Crystal record: ZrNb3Pd4Ga4 (Cm)

ZrNb3Pd4Ga4 was built from NbPdGa (I4mm) by replacing 25% of the Nb by Zr in an ordered pattern.

How was it computed?
Structure relaxed by r2SCAN in a DFT program. Relaxed separately: PBEsol and the machine-learned potential PET-OMat-S.

Computing times, on virtual CPUs of a shared Intel Xeon server
Method | k-points | One run
r2SCAN | 6×6×6 | 3.8 min on 4 CPUs
PBEsol | 6×6×6 | 5.6 min on 2 CPUs
PET-OMat-S | n/a | under 1 s on 1 CPU
One run is the wall time to compute the 12-atom cell from scratch, at fixed geometry with those k-points, plus any analysis of its bands, orbitals and charges, which differs between methods.

The density of states is a broadened average over interpolated bands, and can be 20% or more from the value at the Fermi level itself.

What does the calculation predict?
Property | Method and value
Formation energy (eV/atom) | r2SCAN gives −0.521, PBEsol gives −0.529, PET-OMat-S gives −0.483
Volume per atom (Å³) | r2SCAN gives 15.82, PBEsol gives 15.52, PET-OMat-S gives 16.26
Bulk modulus (GPa) | PBEsol gives 175, PET-OMat-S gives 149
Density of states within 0.4 eV of E_F (states/eV per atom) | r2SCAN gives 0.41, PBEsol gives 0.44
Shear modulus (GPa) | PBEsol gives 71, PET-OMat-S gives 54
Debye temperature from elasticity (K) | PBEsol gives 363, PET-OMat-S gives 321

It has no band gap in r2SCAN, and the states at the Fermi level are mainly Nb d and Pd d.

What is known of its stability?
At 0 K, r2SCAN finds no imaginary vibration at the zone centre.

Where are the atoms?
The crystal is monoclinic (Cm). Its primitive cell in POSCAR format:
ZrNb3Pd4Ga4
1.0
-0.0055 -5.8554 -0.0011
5.8554 0.0055 0.0011
-1.4642 -1.4642 5.5382
Ga Zr Nb Pd
4 1 3 4
Direct
0.6641 0.8352 0.3425
0.6654 0.3346 0.3371
0.1643 0.8357 0.3451
0.1648 0.3359 0.3425
0.0029 0.9971 0.9898
0.9987 0.5018 0.0062
0.4982 0.0013 0.0062
0.498 0.502 0.0067
0.3459 0.6541 0.6305
0.3458 0.161 0.6299
0.839 0.6542 0.6299
0.8378 0.1622 0.6336